Pt2Ni2Cu3Ru (I4mm)

This crystal was built from PtNiCu2 (P4mm) by replacing 25% of the Cu by Ru in an ordered pattern.

How was it computed?
PBEsol: plane-wave DFT (our DFT code), gave the structure
MACE-MPA-0: machine-learned potential, relaxed for itself
r2SCAN-L: meta-GGA DFT (VASP), at the PBEsol geometry
r2SCAN: meta-GGA DFT (our DFT code), relaxed for itself

Computing times, on virtual CPUs of a shared AMD EPYC server
Method | k-points | One run
PBEsol (our DFT code) | 9×9×9 | 2.4 min on 1 CPU
r2SCAN-L (VASP) | 9×9×9 | not given
r2SCAN (our DFT code) | 9×9×9 | 2.8 min on 1 CPU
MACE-MPA-0 | n/a | under 1 s on 1 CPU
One run is the wall time to compute the 8-atom cell from scratch, at fixed geometry with those k-points, plus any analysis of its bands, orbitals and charges, which differs between methods.

r2SCAN-L is an orbital-free form of r2SCAN, which takes the density's Laplacian in place of the kinetic energy density. The density of states is a broadened average over interpolated bands, and can be 20% or more from the value at the Fermi level itself. The spins were started parallel, and another order may lie lower.

Where are the atoms?
The crystal is tetragonal (I4mm). Its primitive cell in POSCAR format:
Pt2Ni2Cu3Ru
1.0
-2.6506 2.6506 0
-2.6506 -2.6506 0
2.6506 0 7.042
Ni Ru Cu Pt
2 1 3 2
Direct
0.0002 0.0002 0.0004
0.4988 0.4988 0.9977
0.2634 0.2634 0.5267
0.7662 0.7662 0.5324
0.3864 0.8864 0.7728
0.8864 0.3864 0.7728
0.1275 0.6275 0.255
0.6275 0.1275 0.255

What does the calculation predict?
Property | PBEsol | MACE-MPA-0 | r2SCAN-L | r2SCAN
Formation energy (eV/atom) | 0.096 | 0.065 | n/a | n/a
Spin moment per atom (μB) | 0.11 | n/a | 0.20 | 0.48
Volume per atom (Å³) | 12.37 | 12.98 | n/a | n/a
Bulk modulus (GPa) | 226 | 189 | n/a | n/a
Density of states within 0.4 eV of E_F (states/eV per atom) | 1.35 | n/a | 1.25 | 0.97
Shear modulus (GPa) | 87 | 75 | n/a | n/a

It has no band gap in PBEsol, and the states at the Fermi level are mainly Ni d, Ru d and Pt d.

What is known of its stability?
At 0 K, PBEsol finds no imaginary vibration at the zone centre, though r2SCAN finds it unstable, with imaginary vibration at the zone centre (down to 130i cm⁻¹). In PBEsol it is unstable against its elements.